Relaxed structures: BaPtAl6

One point defect at a time was put into BaPtAl6: Al vacancy (5-fold site); Al-on-Pt antisite; Pt interstitial. The perfect cell has 32 atoms. Its lattice was held, and the atoms relaxed.

A neutral Al vacancy (5-fold site) in BaPtAl6 (P4/mmm), 32-atom cell, relaxed in r2SCAN (VASP):
{"group": "I4mm", "cell": {"a": 8.805, "c": 17.031}, "sites": [["Al", "2a", 0, 0, 0.3331], ["Al", "2a", 0, 0, 0.6725], ["Al", "2a", 0, 0, 0.8257], ["Al", "4b", 0, 0.5, 0.1723], ["Al", "4b", 0, 0.5, 0.3277], ["Al", "8d", 0, 0.2486, 0.9181], ["Al", "8d", 0, 0.2494, 0.5812], ["Al", "8d", 0, 0.2506, 0.4219], ["Al", "8d", 0, 0.2534, 0.0777], ["Ba", "8c", 0.2451, 0.2451, 0.2493], ["Pt", "8c", 0.2479, 0.2479, 0.0007]]}

A neutral Al vacancy (5-fold site) in BaPtAl6 (P4/mmm), 32-atom cell, relaxed in PBEsol (VASP):
{"group": "I4mm", "cell": {"a": 8.747, "c": 16.978}, "sites": [["Al", "2a", 0, 0, 0.3269], ["Al", "2a", 0, 0, 0.6734], ["Al", "2a", 0, 0, 0.8255], ["Al", "4b", 0, 0.5, 0.1729], ["Al", "4b", 0, 0.5, 0.3268], ["Al", "8d", 0, 0.2479, 0.0803], ["Al", "8d", 0, 0.2482, 0.4205], ["Al", "8d", 0, 0.249, 0.9183], ["Al", "8d", 0, 0.2493, 0.5814], ["Ba", "8c", 0.2467, 0.2467, 0.2493], ["Pt", "8c", 0.2483, 0.2483, 0.0007]]}

A neutral Al-on-Pt antisite in BaPtAl6 (P4/mmm), 32-atom cell, relaxed in r2SCAN (VASP):
{"group": "I4/mmm", "cell": {"a": 8.805, "c": 17.031}, "sites": [["Al", "2b", 0, 0, 0.5], ["Al", "16m", 0.2487, 0.2487, 0.1724], ["Al", "16n", 0, 0.2477, 0.0809], ["Al", "16n", 0, 0.2628, 0.4166], ["Ba", "4d", 0, 0.5, 0.25], ["Ba", "4e", 0, 0, 0.2512], ["Pt", "2a", 0, 0, 0], ["Pt", "4c", 0, 0.5, 0]]}

A neutral Al-on-Pt antisite in BaPtAl6 (P4/mmm), 32-atom cell, relaxed in PBEsol (VASP):
{"group": "I4/mmm", "cell": {"a": 8.747, "c": 16.978}, "sites": [["Al", "2b", 0, 0, 0.5], ["Al", "16m", 0.2485, 0.2485, 0.1734], ["Al", "16n", 0, 0.2478, 0.0813], ["Al", "16n", 0, 0.2622, 0.416], ["Ba", "4d", 0, 0.5, 0.25], ["Ba", "4e", 0, 0, 0.2508], ["Pt", "2a", 0, 0, 0], ["Pt", "4c", 0, 0.5, 0]]}

A neutral Pt interstitial in BaPtAl6 (P4/mmm), 32-atom cell, relaxed in r2SCAN (VASP):
{"group": "I4/mmm", "cell": {"a": 8.805, "c": 17.031}, "sites": [["Al", "4e", 0, 0, 0.1698], ["Al", "4e", 0, 0, 0.3294], ["Al", "8g", 0, 0.5, 0.1738], ["Al", "16n", 0, 0.2532, 0.419], ["Al", "16n", 0, 0.2594, 0.0821], ["Ba", "8f", 0.25, 0.25, 0.25], ["Pt", "2a", 0, 0, 0], ["Pt", "8h", 0.2485, 0.2485, 0.5]]}

A neutral Pt interstitial in BaPtAl6 (P4/mmm), 32-atom cell, relaxed in PBEsol (VASP):
{"group": "I4/mmm", "cell": {"a": 8.747, "c": 16.978}, "sites": [["Al", "4e", 0, 0, 0.1709], ["Al", "4e", 0, 0, 0.328], ["Al", "8g", 0, 0.5, 0.1748], ["Al", "16n", 0, 0.2528, 0.4185], ["Al", "16n", 0, 0.2601, 0.0828], ["Ba", "8f", 0.25, 0.25, 0.25], ["Pt", "2a", 0, 0, 0], ["Pt", "8h", 0.2494, 0.2494, 0.5]]}
